Mn2CoMg (F-43m)

This crystal was modelled from Mn2CoAl (F-43m) by replacing Al by Mg.

We optimised the atoms and lattice with plane-wave PBEsol in VASP, keeping the symmetry. We then ran MVS (VASP) on the result. For comparison we relaxed it with the machine-learned potential SevenNet-0 and r2SCAN (GPAW).

Computing times, on virtual CPUs of a shared Intel Xeon server
Method | k-points | One run
PBEsol (VASP) | 11×11×11 | not given
r2SCAN (GPAW) | 11×11×11 | 2.8 min on 8 CPUs
MVS (VASP) | 11×11×11 | not given
HSE06 (VASP) | 6×6×6 | not given
SevenNet-0 | n/a | under 1 s on 1 CPU
PBEsol+DMFT (w2dynamics) | 18×18×18 | not given
One run is the wall time to compute the 4-atom cell from scratch, at fixed geometry with those k-points, plus any analysis of its bands, orbitals and charges, which differs between methods. DMFT's k-points and times are for primitive cells, which can have fewer atoms, and one run covers its bands and all the iterations of its loop.

The formation energy's elemental references include antiferromagnetic fcc Mn. The Fermi velocity is from interpolated bands, which at times puts it 10 to 20% too low. MVS is the meta-GGA “made very simple”, a forerunner of SCAN. The density of states is a broadened average over interpolated bands, and can be 20% or more from the value at the Fermi level itself. Bulk Mn2CoMg was computed with parallel spins. At its relaxed geometry under PBEsol, the lower of two antiparallel starts ends about 180 meV per magnetic atom lower, so the moment, gap and stability given are not the ground state's.

The crystal is cubic (F-43m). Its primitive cell in extended XYZ format, in Å:
4
Lattice="0 2.9626 2.9626 2.9626 0 2.9626 2.9626 2.9626 0" pbc="T T T"
Mg 1.481 1.481 1.481
Mn 0 0 0
Mn 4.444 4.444 4.444
Co 2.963 2.963 2.963

At 0 K, SevenNet-0 finds almost no stiffness against one strain. In PBEsol it is unstable against its elements.

Formation energy (eV/atom): PBEsol gives 0.372, SevenNet-0 gives 0.233, r2SCAN gives 0.172
Spin moment per atom (μB): PBEsol gives 1.77, r2SCAN gives 2.12, MVS gives 2.07
Volume per atom (Å³): PBEsol gives 13.00, SevenNet-0 gives 13.52, r2SCAN gives 14.30
Density of states at E_F (states/eV per atom): PBEsol gives 0.75, r2SCAN gives 1.09, MVS gives 0.95
Mean Fermi velocity (10⁵ m/s): PBEsol gives 1.6, r2SCAN gives 2.3, MVS gives 2.5

It has no band gap in PBEsol, and the states at the Fermi level are mainly Mn d and Co d. RPA@PBEsol in the program VASP has no result, as its orbitals don't keep the cell's spin state. Dynamical mean-field theory (PBEsol+DMFT in w2dynamics; U = 7.3 eV and J = 0.88 eV on Co d; U = 6 eV and J = 0.76 eV on Mn d) describes the paramagnet at 600 K. Such results depend on U and J. The paramagnet is a bad metal, in which d electrons of Mn scatter too strongly to form quasiparticles, so it has no mass enhancement. It has unscreened d moments of up to 3.2 μB.